Relaxed structures: ZrNCl

One point defect at a time was put into a sheet of ZrNCl: N vacancy; Zr vacancy. The perfect cell has 24 atoms. Its lattice was held, and the atoms relaxed.

A sheet of ZrNCl, relaxed in PBEsol (VASP):
24
Lattice="0 7.1817 0 -6.2195 -3.5908 0 0 0 19.2293" pbc="T T F"
Cl -5.183 -1.795 6.526
Cl -2.073 0 6.526
Cl -5.183 1.795 6.526
Cl -2.073 3.591 6.526
Zr -3.11 -1.795 8.312
Zr 0 0 8.312
Zr -3.11 1.795 8.312
Zr 0 3.591 8.312
N -4.146 0 8.76
N -1.037 1.795 8.76
N -4.146 3.591 8.76
N -1.037 5.386 8.76
N -3.11 -1.795 10.469
N 0 0 10.469
N -3.11 1.795 10.469
N 0 3.591 10.469
Zr -4.146 0 10.918
Zr -1.037 1.795 10.918
Zr -4.146 3.591 10.918
Zr -1.037 5.386 10.918
Cl -5.183 -1.795 12.703
Cl -2.073 0 12.703
Cl -5.183 1.795 12.703
Cl -2.073 3.591 12.703

A neutral N vacancy in a sheet of ZrNCl, 24-atom cell, spin-polarized, relaxed in PBEsol (VASP):
23
Lattice="0 7.1817 0 -6.2195 -3.5908 0 0 0 19.2293" pbc="T T F"
Cl -5.183 1.795 6.52
Cl -5.282 -1.795 6.575
Cl -2.024 0.086 6.575
Cl -2.024 3.505 6.575
Zr -3.11 -1.795 8.33
Zr -6.218 0.002 8.328
Zr -3.113 1.795 8.328
Zr -6.218 3.588 8.328
N -4.158 0.02 8.739
N -4.158 3.571 8.739
N -1.014 5.386 8.739
N -0.027 0.047 10.442
N -3.055 1.795 10.442
N -0.027 3.544 10.442
N -3.11 -1.795 10.452
Zr -4.143 -0.006 10.875
Zr -4.143 3.597 10.875
Zr -1.044 5.386 10.875
Zr -1.037 1.795 11.021
Cl -5.183 1.795 12.645
Cl -5.154 -1.795 12.715
Cl -2.087 -0.025 12.715
Cl -2.087 3.616 12.715

A neutral Zr vacancy in a sheet of ZrNCl, 24-atom cell, spin-polarized, relaxed in PBEsol (VASP):
23
Lattice="0 7.1817 0 -6.2195 -3.5908 0 0 0 19.2293" pbc="T T F"
Cl -2.073 3.591 6.455
Cl -5.171 -1.775 6.593
Cl -2.097 0 6.593
Cl -5.171 1.775 6.593
Zr -3.127 -1.765 8.228
Zr -6.184 0 8.228
Zr -3.127 1.765 8.228
N -4.146 0 8.778
N -1.109 1.922 8.815
N -4.001 3.591 8.815
N -1.109 5.26 8.815
N -3.114 -1.788 10.473
N -6.211 0 10.473
N 0 0 10.501
N -3.114 1.788 10.473
Zr -4.146 0 10.899
Zr -1.038 1.799 10.897
Zr -4.143 3.591 10.897
Zr -1.038 5.383 10.897
Cl -5.187 -1.803 12.693
Cl -2.065 0 12.693
Cl -5.187 1.803 12.693
Cl -2.073 3.591 12.71
